Relaxed structures: Pb5S4Se

Films of Pb5S4Se with (010) faces were cut to different thicknesses. Each has the bulk's composition, and bare surfaces. Indices refer to the conventional cell of the ordered crystal (C2/m). On the cubic axes of the simpler crystal in which S and Se aren't told apart, (010) is of the type {110}. The in-plane lattice was held at the bulk's, and all atoms relaxed.

The (010) surface of Pb5S4Se (C2/m), 4.3 Å film, relaxed in PBE (GPAW):
20
Lattice="12.8152 -0.0002 0 -2.8537 10.0713 0 0 0 15.1386" pbc="T T F"
Pb 3.462 1.019 6.516
Pb 4.981 5.036 6.506
Pb 6.5 9.053 6.516
Se 6.408 0 6.586
Pb 10.692 3.026 6.649
Pb -0.73 7.045 6.649
S 0.69 2.026 6.937
S 7.828 4.063 6.862
S 2.133 6.008 6.862
S 9.271 8.045 6.937
S 4.291 3.01 8.202
S 5.671 7.061 8.202
S 9.968 0.972 8.277
S -0.006 9.099 8.277
Pb 7.104 2.009 8.489
Pb 2.857 8.062 8.489
Pb 0 0 8.633
Pb 1.519 4.017 8.622
Se -1.427 5.036 8.553
Pb 8.443 6.054 8.622

The (010) surface of Pb5S4Se (C2/m), 6.4 Å film, relaxed in PBE (GPAW):
30
Lattice="12.8152 -0.0002 0 -2.8537 10.0713 0 0 0 17.2772" pbc="T T F"
Se 6.408 0 6.42
Pb 4.981 5.036 6.523
S 0.581 2.01 6.574
Pb 10.991 2.845 6.568
Pb -1.029 7.226 6.568
S 9.381 8.061 6.574
Pb 3.763 0.938 6.686
S 7.621 4.159 6.663
S 2.341 5.912 6.663
Pb 6.199 9.133 6.686
Pb 0 0 8.639
S 9.962 0.933 8.639
Pb 7.215 2.277 8.639
S 4.314 2.922 8.639
Pb 1.527 4.099 8.639
Se -1.427 5.036 8.639
Pb 8.434 5.972 8.639
S 5.648 7.149 8.639
Pb 2.747 7.794 8.639
S 0 9.139 8.639
Pb 3.763 0.938 10.591
S 7.621 4.159 10.614
S 2.341 5.912 10.614
Pb 6.199 9.133 10.591
S 0.581 2.01 10.704
Pb 10.991 2.845 10.709
Pb -1.029 7.226 10.709
S 9.381 8.061 10.704
Pb 4.981 5.036 10.754
Se 6.408 0 10.857

The (010) surface of Pb5S4Se (C2/m), 8.6 Å film, relaxed in PBE (GPAW):
40
Lattice="12.8152 -0.0002 0 -2.8537 10.0713 0 0 0 19.4158" pbc="T T F"
Se 6.408 0 6.422
Pb 4.981 5.036 6.432
Pb 3.475 1.027 6.455
Pb 10.683 2.973 6.494
Pb -0.722 7.098 6.494
Pb 6.486 9.044 6.455
S 7.839 4.077 6.648
S 2.122 5.994 6.648
S 0.677 2.012 6.719
S 9.284 8.059 6.719
S 9.965 0.979 8.234
S 4.294 3.017 8.175
S 5.668 7.054 8.175
S -0.004 9.092 8.234
Pb 7.119 2.029 8.344
Pb 2.842 8.042 8.344
Se -1.427 5.036 8.361
Pb 0 0 8.48
Pb 1.483 4.024 8.45
Pb 8.478 6.047 8.45
Pb 4.981 5.036 10.935
Pb 3.497 1.011 10.965
Pb 6.464 9.06 10.965
Se 6.408 0 11.055
Pb 10.677 3.006 11.072
Pb -0.715 7.065 11.072
S 0.687 2.018 11.241
S 7.83 4.056 11.181
S 2.131 6.015 11.181
S 9.275 8.053 11.241
S 4.304 3.023 12.696
S 5.658 7.048 12.696
S 9.957 0.958 12.768
S 0.005 9.113 12.768
Pb 7.113 2.062 12.922
Pb 2.849 8.009 12.922
Pb 0 0 12.983
Pb 1.506 4.009 12.961
Se -1.427 5.036 12.994
Pb 8.456 6.063 12.961
